Relaxed structures: CaZrO3

In CaZrO3, one Ca atom in 8 was replaced by Ti, Mo or Pb. All runs used one cell of 40 atoms, in which the atoms and the lattice relaxed.

CaZrO3 (Pnma), relaxed in r2SCAN0:
{"group": "Pnma", "cell": {"a": 5.742, "b": 7.978, "c": 5.559}, "sites": [["Ca", "4c", 0.0507, 0.25, 0.4865], ["O", "4c", 0.041, 0.75, 0.1063], ["O", "8d", 0.2007, 0.5564, 0.6982], ["Zr", "4a", 0, 0, 0]]}

Ti substituting for Ca in CaZrO3 (Pnma), 1 in 8, spin-polarized, relaxed in HSE06:
40
Lattice="-5.704 0 -5.5507 5.7354 0 -5.583 0.0157 -7.9967 -5.5668" pbc="T T T"
O -0.99 -7.489 -14.92
Zr -2.804 -7.988 -13.904
Ti 0.192 -5.998 -13.82
O -0.21 -5.998 -11.735
Zr -5.678 -7.978 -11.097
Ca 3.147 -5.998 -11.147
Zr 0.024 -3.982 -11.12
Ca -2.528 -5.998 -11.049
O 0.231 -1.995 -10.541
O -3.862 -7.673 -10.16
O -3.862 -4.322 -10.16
O 1.779 -7.552 -10.058
O 1.779 -4.443 -10.058
O -1.111 -7.537 -9.434
O -1.111 -4.458 -9.434
O 4.714 -4.506 -9.37
O -2.594 -1.987 -8.924
O 3.126 -2.011 -8.94
Ca 0.325 -5.998 -8.403
Zr -2.891 -3.994 -8.371
Zr 2.9 -4.007 -8.353
Zr 2.829 -0.004 -8.388
Ca -0.276 -2.026 -8.261
O -3.283 -5.998 -7.837
O 2.663 -5.998 -7.763
O 1.16 -3.581 -7.274
O -4.56 -3.524 -7.228
O 1.16 -0.474 -7.244
O -1.719 -3.618 -6.654
O 4.035 -3.522 -6.681
O -1.684 -0.477 -6.665
O 4.001 -0.38 -6.67
O -0.216 -5.998 -6.146
Ca -3.135 -1.985 -5.63
Ca 2.585 -2.014 -5.646
Zr 0.009 -0.017 -5.553
Zr 0.026 -4.017 -5.546
O 0.215 -2.004 -4.974
Ca -0.291 -1.972 -2.694
O 1.144 -0.418 -1.707

Ti substituting for Ca in CaZrO3 (Pnma), 1 in 8, spin-polarized, relaxed in PBEsol:
40
Lattice="-5.6746 0 -5.5233 5.7099 0 -5.5597 0.0176 -7.9662 -5.5415" pbc="T T T"
Zr 0.059 -7.945 -16.594
O -0.913 -7.413 -14.785
Zr -2.779 -7.951 -13.843
Ti 0.232 -5.975 -13.73
O -0.229 -5.975 -11.741
Ca 3.13 -5.975 -11.136
Zr 0.027 -3.957 -11.066
Ca -2.492 -5.975 -10.997
O 0.229 -1.981 -10.462
O -3.807 -7.648 -10.161
O -3.807 -4.302 -10.161
O 1.793 -7.505 -10.033
O 1.793 -4.444 -10.033
O -1.098 -7.487 -9.382
O -1.098 -4.463 -9.382
O 4.761 -4.537 -9.262
O -2.574 -1.973 -8.908
O 3.118 -2.01 -8.927
Ca 0.336 -5.975 -8.354
Zr -2.899 -3.971 -8.351
Zr 2.793 -0.012 -8.369
Zr 2.896 -3.998 -8.319
Ca -0.292 -2.037 -8.207
O -3.36 -5.975 -7.787
O 2.641 -5.975 -7.708
O 1.151 -3.571 -7.248
O -4.533 -3.462 -7.182
O 1.159 -0.521 -7.2
O 4.019 -3.478 -6.652
O -1.719 -3.611 -6.616
O -1.674 -0.505 -6.634
O 3.974 -0.372 -6.634
O -0.238 -5.975 -6.126
Ca -3.135 -1.98 -5.62
Ca 2.557 -2.003 -5.638
Zr 0.024 -4.004 -5.511
Zr 0.009 -0.026 -5.524
O 0.211 -2.002 -4.921
Ca -0.309 -1.946 -2.666
O 1.133 -0.412 -1.706

Ti substituting for Ca in CaZrO3 (Pnma), 1 in 8, spin-polarized, relaxed in r2SCAN:
40
Lattice="-5.7116 0 -5.5533 5.7454 0 -5.5881 0.0169 -8.0059 -5.5707" pbc="T T T"
O -0.97 -7.479 -14.913
Zr -2.804 -7.996 -13.914
Ti 0.203 -6.004 -13.821
O -0.212 -6.004 -11.761
Ca 3.16 -6.004 -11.163
Zr -5.686 -7.986 -11.101
Ca -2.516 -6.004 -11.053
Zr 0.026 -3.982 -11.125
O 0.236 -1.995 -10.531
O -3.851 -7.681 -10.188
O -3.851 -4.328 -10.188
O 1.792 -7.551 -10.075
O 1.792 -4.458 -10.075
O -1.107 -7.536 -9.434
O -1.107 -4.473 -9.434
O 4.742 -4.53 -9.359
O 3.136 -2.015 -8.961
O -2.592 -1.988 -8.944
Ca 0.337 -6.004 -8.408
Zr -2.904 -3.997 -8.382
Zr 2.907 -4.013 -8.361
Zr 2.824 -0.006 -8.399
Ca -0.288 -2.036 -8.259
O -3.314 -6.004 -7.831
O 2.664 -6.004 -7.755
O 1.158 -3.581 -7.286
O -4.567 -3.505 -7.231
O 1.162 -0.497 -7.248
O -1.725 -3.618 -6.654
O 4.042 -3.512 -6.684
O -1.686 -0.491 -6.667
O 4.003 -0.385 -6.671
O -0.224 -6.004 -6.161
Ca 2.579 -2.014 -5.657
Ca -3.149 -1.989 -5.64
Zr 0.009 -0.021 -5.554
Zr 0.026 -4.023 -5.548
O 0.219 -2.008 -4.96
Ca -0.305 -1.967 -2.689
O 1.142 -0.422 -1.715

Ti substituting for Ca in CaZrO3 (Pnma), 1 in 8, spin-polarized, relaxed in r2SCAN0:
40
Lattice="-5.6934 0 -5.5344 5.7231 0 -5.565 0.0149 -7.9701 -5.5497" pbc="T T T"
O -0.996 -7.468 -14.879
Zr -2.801 -7.962 -13.862
Ti 0.201 -5.978 -13.785
O -0.214 -5.978 -11.698
Zr -5.669 -7.952 -11.065
Ca 3.147 -5.978 -11.107
Zr 0.023 -3.97 -11.086
Ca -2.52 -5.978 -11.013
O 0.234 -1.988 -10.506
O -3.86 -7.639 -10.125
O -3.86 -4.316 -10.125
O 1.773 -7.523 -10.027
O 1.773 -4.432 -10.027
O -1.108 -7.511 -9.402
O -1.108 -4.444 -9.402
O 4.697 -4.487 -9.345
O -2.588 -1.981 -8.901
O 3.12 -2.004 -8.916
Ca 0.331 -5.978 -8.381
Zr 2.827 -0.004 -8.359
Zr -2.882 -3.981 -8.344
Zr 2.892 -3.993 -8.328
Ca -0.28 -2.016 -8.235
O -3.268 -5.978 -7.808
O 2.657 -5.978 -7.735
O 1.154 -3.564 -7.253
O -4.555 -3.515 -7.211
O 1.153 -0.47 -7.226
O 4.024 -3.509 -6.657
O -1.719 -3.6 -6.63
O -1.684 -0.476 -6.642
O 3.989 -0.385 -6.645
O -0.22 -5.978 -6.134
Ca -3.135 -1.979 -5.615
Ca 2.574 -2.006 -5.63
Zr 0.025 -4.003 -5.531
Zr 0.008 -0.015 -5.536
O 0.219 -1.997 -4.956
Ca -0.295 -1.969 -2.686
O 1.139 -0.421 -1.704

Mo substituting for Ca in CaZrO3 (Pnma), 1 in 8, spin-polarized, relaxed in HSE06 (doubtful: the result may have an error that comes from the set-up or the analysis):
40
Lattice="-5.7627 -0.0314 -5.5646 5.7535 0.0003 -5.5551 -0.0266 -8.0372 -5.5823" pbc="T T T"
O -1.297 -7.669 -15.127
Mo 0.433 -5.658 -13.915
O -0.238 -6.041 -11.845
Ca -2.589 -6.051 -11.056
Zr -0.023 -4.001 -11.111
Ca 3.134 -6.054 -11.021
O 0.162 -2.032 -10.512
O -3.951 -7.771 -10.183
O 1.661 -7.598 -10.05
O 1.666 -4.51 -9.982
O -4.148 -4.639 -9.924
O -1.214 -7.578 -9.531
O -1.217 -4.529 -9.452
O 4.586 -4.559 -9.381
O -2.681 -2.066 -8.938
O 3.103 -2.053 -8.915
Zr 2.847 -8.02 -8.356
Ca 0.263 -6.087 -8.436
Zr 2.814 -0.026 -8.36
Zr -2.889 -3.993 -8.306
Zr 2.85 -4.039 -8.313
Ca -0.303 -2.015 -8.254
O -3.276 -6.066 -7.727
O 2.594 -6.047 -7.745
O 1.133 -3.603 -7.199
O 1.224 -0.618 -7.185
O -4.551 -3.412 -7.141
O -1.684 -0.526 -6.727
O 4.075 -0.445 -6.75
O -1.757 -3.613 -6.63
O 3.988 -3.586 -6.621
O -0.29 -6.021 -6.188
Ca 2.616 -1.929 -5.654
Zr -0.023 -7.985 -5.563
Zr -0.028 -4.031 -5.556
Ca -3.206 -1.964 -5.621
Zr -0.001 -0.015 -5.603
O 0.21 -2.04 -4.96
Ca -0.308 -1.922 -2.69
O 1.132 -0.409 -1.709

Mo substituting for Ca in CaZrO3 (Pnma), 1 in 8, spin-polarized, relaxed in PBEsol (doubtful: the result may have an error that comes from the set-up or the analysis):
40
Lattice="-5.7494 -0.0291 -5.533 5.7411 0.0015 -5.5244 -0.0255 -8.0012 -5.5486" pbc="T T T"
O -1.272 -7.584 -15.009
Mo 0.449 -5.624 -13.845
O -0.239 -6.016 -11.826
Zr -0.02 -3.982 -11.058
Ca -2.558 -6.025 -10.992
Ca 3.142 -6.026 -10.955
O 0.163 -2.014 -10.439
O -3.909 -7.738 -10.157
O 1.673 -7.551 -10.007
O -4.126 -4.659 -9.876
O 1.673 -4.503 -9.939
O -1.202 -7.528 -9.47
O -1.205 -4.521 -9.395
O 4.595 -4.558 -9.299
O -2.663 -2.05 -8.907
O 3.107 -2.042 -8.877
Ca 0.273 -6.061 -8.389
Zr 2.84 -7.985 -8.305
Zr -2.889 -3.975 -8.255
Zr 2.839 -4.02 -8.263
Zr 2.792 -0.021 -8.313
Ca -0.321 -2.023 -8.202
O -3.294 -6.037 -7.656
O 2.579 -6.017 -7.681
O 1.122 -3.576 -7.164
O 1.215 -0.65 -7.152
O -4.544 -3.353 -7.108
O -1.684 -0.542 -6.682
O 4.055 -0.44 -6.698
O -1.762 -3.587 -6.575
O 3.97 -3.556 -6.572
O -0.308 -5.989 -6.173
Ca -3.209 -1.951 -5.588
Ca 2.601 -1.92 -5.628
Zr 0.001 -0.019 -5.573
Zr -0.018 -7.939 -5.519
Zr -0.025 -4.017 -5.515
O 0.224 -2.032 -4.908
Ca -0.329 -1.902 -2.665
O 1.111 -0.404 -1.714

Mo substituting for Ca in CaZrO3 (Pnma), 1 in 8, spin-polarized, relaxed in r2SCAN (doubtful: the result may have an error that comes from the set-up or the analysis):
40
Lattice="-5.7746 -0.0276 -5.5677 5.7652 -0.0006 -5.5579 -0.0235 -8.0446 -5.5831" pbc="T T T"
O -1.278 -7.648 -15.11
Mo 0.438 -5.674 -13.929
O -0.241 -6.047 -11.865
Ca -2.579 -6.054 -11.059
Zr -0.022 -4.001 -11.117
Ca 3.153 -6.057 -11.024
O 0.167 -2.028 -10.505
O -3.94 -7.773 -10.2
O 1.679 -7.598 -10.063
O 1.676 -4.523 -9.996
O -4.147 -4.655 -9.942
O -1.203 -7.579 -9.524
O -1.214 -4.538 -9.451
O 4.601 -4.574 -9.38
O -2.68 -2.062 -8.955
O 3.118 -2.055 -8.929
Zr 2.855 -8.028 -8.357
Ca 0.273 -6.089 -8.441
Zr 2.816 -0.025 -8.363
Zr -2.902 -3.995 -8.309
Zr 2.855 -4.042 -8.319
Ca -0.319 -2.021 -8.255
O -3.284 -6.071 -7.716
O 2.597 -6.051 -7.736
O 1.128 -3.598 -7.213
O 1.221 -0.633 -7.195
O -4.565 -3.392 -7.149
O -1.692 -0.534 -6.723
O 4.076 -0.451 -6.738
O -1.767 -3.606 -6.626
O 3.993 -3.583 -6.619
O -0.297 -6.024 -6.202
Ca 2.61 -1.936 -5.659
Zr -0.018 -7.988 -5.559
Zr -0.027 -4.033 -5.56
Ca -3.22 -1.962 -5.625
Zr 0 -0.016 -5.604
O 0.221 -2.042 -4.949
Ca -0.32 -1.921 -2.686
O 1.126 -0.411 -1.716

Mo substituting for Ca in CaZrO3 (Pnma), 1 in 8, spin-polarized, relaxed in r2SCAN0 (doubtful: the result may have an error that comes from the set-up or the analysis):
40
Lattice="-5.7483 -0.0268 -5.5506 5.7373 -0.0004 -5.5392 -0.0238 -8.0073 -5.5645" pbc="T T T"
O -1.276 -7.625 -15.065
Mo 0.42 -5.661 -13.885
O -0.244 -6.017 -11.803
Zr -0.023 -3.986 -11.08
Ca -2.579 -6.026 -11.025
Ca 3.133 -6.028 -10.99
O 0.165 -2.02 -10.48
O -3.937 -7.731 -10.15
O 1.666 -7.568 -10.022
O 1.663 -4.494 -9.959
O -4.134 -4.613 -9.905
O -1.202 -7.549 -9.49
O -1.213 -4.51 -9.424
O 4.566 -4.544 -9.366
O -2.67 -2.052 -8.918
O 3.098 -2.042 -8.894
Ca 0.268 -6.059 -8.412
Zr 2.843 -7.991 -8.33
Zr -2.886 -3.978 -8.286
Zr 2.841 -4.023 -8.294
Zr 2.811 -0.025 -8.335
Ca -0.309 -2.004 -8.231
O -3.262 -6.04 -7.703
O 2.587 -6.022 -7.719
O 1.128 -3.582 -7.186
O 1.216 -0.611 -7.167
O -4.541 -3.397 -7.127
O -1.684 -0.52 -6.701
O 4.058 -0.445 -6.717
O -1.753 -3.59 -6.615
O 3.982 -3.57 -6.607
O -0.288 -5.997 -6.172
Ca -3.2 -1.955 -5.609
Ca 2.599 -1.93 -5.639
Zr -0.002 -0.014 -5.584
Zr -0.02 -7.958 -5.544
Zr -0.029 -4.013 -5.544
O 0.214 -2.03 -4.941
Ca -0.311 -1.919 -2.678
O 1.129 -0.41 -1.702

Pb substituting for Ca in CaZrO3 (Pnma), 1 in 8, relaxed in HSE06:
40
Lattice="-5.7646 0 -5.6001 5.7799 0 -5.6159 0.0076 -8.0357 -5.608" pbc="T T T"
O -1.211 -7.64 -15.213
Pb 0.179 -6.027 -14.041
O -0.253 -6.027 -11.656
Zr 0.016 -3.986 -11.186
Ca -2.599 -6.027 -11.147
Ca 3.189 -6.027 -11.127
O 0.249 -2.001 -10.614
O -3.978 -7.665 -10.151
O -3.978 -4.388 -10.151
O 1.727 -7.576 -10.097
O 1.727 -4.477 -10.097
O 4.553 -4.413 -9.612
O -1.134 -7.652 -9.503
O -1.134 -4.401 -9.503
O -2.658 -2.003 -8.988
O 3.115 -2.015 -8.996
Ca 0.252 -6.027 -8.507
Zr -2.878 -4.012 -8.402
Zr 2.858 -4.002 -8.419
Zr 2.895 -0.006 -8.41
Ca -0.3 -2.003 -8.334
O -2.952 -6.027 -7.819
O 2.686 -6.027 -7.84
O -4.577 -3.555 -7.255
O 1.162 -3.556 -7.313
O 1.196 -0.463 -7.263
O 4.08 -3.59 -6.76
O 4.087 -0.495 -6.756
O -1.693 -0.428 -6.752
O -1.685 -3.523 -6.749
O -0.194 -6.027 -6.185
Ca -3.142 -1.986 -5.665
Ca 2.631 -2.032 -5.673
Zr 0.017 -4.009 -5.631
Zr 0.008 -0.031 -5.578
O 0.241 -2.017 -5.006
Zr 2.851 -0.015 -2.811
Ca -0.308 -2.014 -2.726
O 1.154 -0.462 -1.705
Zr 0.009 -0.009 -0.023

Pb substituting for Ca in CaZrO3 (Pnma), 1 in 8, relaxed in PBEsol:
40
Lattice="-5.7511 0 -5.5738 5.7705 0 -5.5938 0.0097 -8.0061 -5.5838" pbc="T T T"
O -1.204 -7.602 -15.145
Pb 0.207 -6.005 -13.981
O -0.259 -6.005 -11.616
Ca -2.576 -6.005 -11.093
Ca 3.2 -6.005 -11.07
Zr 0.019 -3.968 -11.135
O 0.265 -1.992 -10.546
O -3.954 -7.628 -10.12
O 1.732 -7.527 -10.061
O 1.732 -4.483 -10.061
O -3.954 -4.381 -10.12
O 4.547 -4.407 -9.571
O -1.121 -7.61 -9.451
O -1.121 -4.399 -9.451
O -2.64 -1.995 -8.969
O 3.121 -2.008 -8.979
Ca 0.268 -6.005 -8.478
Zr -2.87 -3.996 -8.364
Zr 2.852 -3.988 -8.382
Zr 2.89 -0.007 -8.374
Ca -0.311 -1.992 -8.294
O -2.944 -6.005 -7.763
O 2.668 -6.005 -7.785
O 1.153 -3.521 -7.291
O -4.571 -3.524 -7.228
O 1.189 -0.479 -7.238
O 4.067 -3.563 -6.726
O -1.684 -3.487 -6.714
O 4.077 -0.516 -6.724
O -1.694 -0.44 -6.716
O -0.201 -6.005 -6.179
Ca 2.616 -2.028 -5.654
Zr 0.019 -3.995 -5.609
Ca -3.145 -1.975 -5.644
Zr 0.01 -0.035 -5.552
O 0.255 -2.011 -4.962
Zr 2.842 -0.015 -2.798
Ca -0.321 -2.011 -2.711
O 1.144 -0.483 -1.707
Zr 0.009 -0.008 -0.025

Pb substituting for Ca in CaZrO3 (Pnma), 1 in 8, relaxed in r2SCAN:
40
Lattice="-5.7772 0 -5.6034 5.7943 0 -5.621 0.0085 -8.0458 -5.6122" pbc="T T T"
O -1.209 -7.643 -15.219
Pb 0.187 -6.034 -14.049
O -0.257 -6.034 -11.673
Ca -2.593 -6.034 -11.152
Zr 0.017 -3.989 -11.192
Ca 3.208 -6.034 -11.132
O 0.258 -2.003 -10.608
O -3.975 -7.673 -10.17
O -3.975 -4.396 -10.17
O 1.737 -7.574 -10.112
O 1.737 -4.494 -10.112
O 4.568 -4.426 -9.616
O -1.129 -7.654 -9.502
O -1.129 -4.415 -9.502
O -2.656 -2.005 -9.007
O 3.13 -2.018 -9.016
Ca 0.265 -6.034 -8.515
Zr -2.885 -4.017 -8.408
Zr 2.864 -4.007 -8.426
Zr 2.901 -0.006 -8.416
Ca -0.311 -2.004 -8.338
O -2.959 -6.034 -7.812
O 2.686 -6.034 -7.834
O -4.59 -3.545 -7.264
O 1.159 -3.55 -7.326
O 1.196 -0.478 -7.273
O 4.086 -3.586 -6.761
O 4.093 -0.507 -6.757
O -1.7 -0.436 -6.752
O -1.693 -3.516 -6.748
O -0.199 -6.034 -6.201
Ca -3.158 -1.986 -5.672
Ca 2.627 -2.037 -5.681
Zr 0.017 -4.014 -5.636
Zr 0.009 -0.034 -5.58
O 0.25 -2.02 -4.996
Zr 2.855 -0.016 -2.813
Ca -0.32 -2.018 -2.725
O 1.15 -0.473 -1.714
Zr 0.009 -0.009 -0.024

Pb substituting for Ca in CaZrO3 (Pnma), 1 in 8, relaxed in r2SCAN0:
40
Lattice="-5.749 0 -5.5834 5.7642 0 -5.5992 0.0076 -8.01 -5.5913" pbc="T T T"
O -1.205 -7.611 -15.161
Pb 0.17 -6.008 -13.999
O -0.253 -6.008 -11.628
Zr 0.016 -3.973 -11.152
Ca -2.587 -6.008 -11.11
Ca 3.185 -6.008 -11.095
O 0.25 -1.994 -10.578
O -3.962 -7.643 -10.127
O 1.724 -7.549 -10.07
O 1.724 -4.466 -10.07
O -3.962 -4.372 -10.127
O 4.544 -4.404 -9.578
O -1.129 -7.625 -9.472
O -1.129 -4.39 -9.472
O -2.647 -1.996 -8.965
O 3.109 -2.009 -8.973
Ca 0.257 -6.008 -8.48
Zr -2.871 -4 -8.377
Zr 2.85 -3.989 -8.394
Zr 2.885 -0.005 -8.385
Ca -0.304 -1.997 -8.308
O -2.942 -6.008 -7.794
O 2.68 -6.008 -7.814
O 1.155 -3.544 -7.295
O -4.565 -3.537 -7.235
O 1.191 -0.468 -7.243
O 4.067 -3.577 -6.739
O -1.683 -3.51 -6.725
O 4.073 -0.495 -6.733
O -1.689 -0.428 -6.731
O -0.196 -6.008 -6.167
Ca -3.138 -1.978 -5.65
Ca 2.618 -2.027 -5.658
Zr 0.017 -3.996 -5.614
Zr 0.008 -0.032 -5.561
O 0.243 -2.011 -4.987
Zr 2.842 -0.016 -2.803
Ca -0.312 -2.008 -2.717
O 1.148 -0.461 -1.703
Zr 0.009 -0.009 -0.023
